Crystal record: BaSr3Sn2Te6 (P1)

BaSr3Sn2Te6 was modelled from Ba2SnTe3 (C2/c) by replacing 75% of the Ba by Sr in an ordered pattern.

We optimised the atoms and lattice with plane-wave HSE06 in VASP. For comparison we relaxed it with r2SCAN (VASP) and the machine-learned potential PET-MAD-S 1.6.

Computing times, on virtual CPUs of a shared Intel Xeon server
Method | k-points | One run
HSE06 (VASP) | 3×3×2 | 16 min on 16 CPUs
r2SCAN (VASP) | 4×4×3 | 4.8 min on 8 CPUs
Hartree-Fock (VASP) | 2×2×2 | 8 min on 12 CPUs
PET-MAD-S 1.6 | n/a | under 1 s on 1 CPU
One run is the wall time to compute the 12-atom cell from scratch, at fixed geometry with those k-points, plus any analysis of its bands, orbitals and charges, which differs between methods. Semilocal runs correct the energies, forces and stresses of HSE06 (VASP) for a coarse k-mesh, and a single run's time leaves them out.

Spin-orbit coupling is left out of the properties listed below, though the crystal holds Te. The HSE06 k-mesh is coarse, which can put its gap about 0.05 eV off.

Method | Band gap (eV) | Formation energy (eV/atom) | Volume per atom (Å³) | Bulk modulus (GPa)
HSE06 | 2.02 | −1.370 | 37.56 | n/a
r2SCAN | 1.83 | −1.421 | 37.98 | n/a
PET-MAD-S 1.6 | n/a | −1.449 | 37.18 | 30

In HSE06 the gap is nearly direct. Hartree-Fock typically makes a semiconductor's gap 5.9 eV too wide. Hartree-Fock in the program VASP disagrees on the band gap, giving 6.87 eV.

At 0 K, PET-MAD-S 1.6 finds no imaginary vibration in a supercell of 48 atoms. Its HSE06 energy of mixing from Ba2SnTe3 and Sr2SnTe3 in the C2/c structure is +5 meV/atom.

data_BaSr3Sn2Te6
_symmetry_space_group_name_H-M 'P1'
_symmetry_Int_Tables_number 1
_cell_length_a 6.726
_cell_length_b 8.178
_cell_length_c 9.45
_cell_angle_alpha 106.64
_cell_angle_beta 90.25
_cell_angle_gamma 113.99
loop_
_atom_site_label
_atom_site_fract_x
_atom_site_fract_y
_atom_site_fract_z
Sn1 0.5306 0.0159 0.7559
Sn2 0.4681 0.9837 0.2432
Te1 0.973 0.0073 0.7555
Te2 0.0361 0.0068 0.2479
Te3 0.3368 0.6723 0.4134
Te4 0.6579 0.3178 0.5898
Te5 0.6595 0.3155 0.0698
Te6 0.337 0.6781 0.9234
Sr1 0.8325 0.6681 0.9176
Sr2 0.1699 0.3368 0.082
Sr3 0.1661 0.3357 0.586
Ba1 0.8324 0.662 0.4155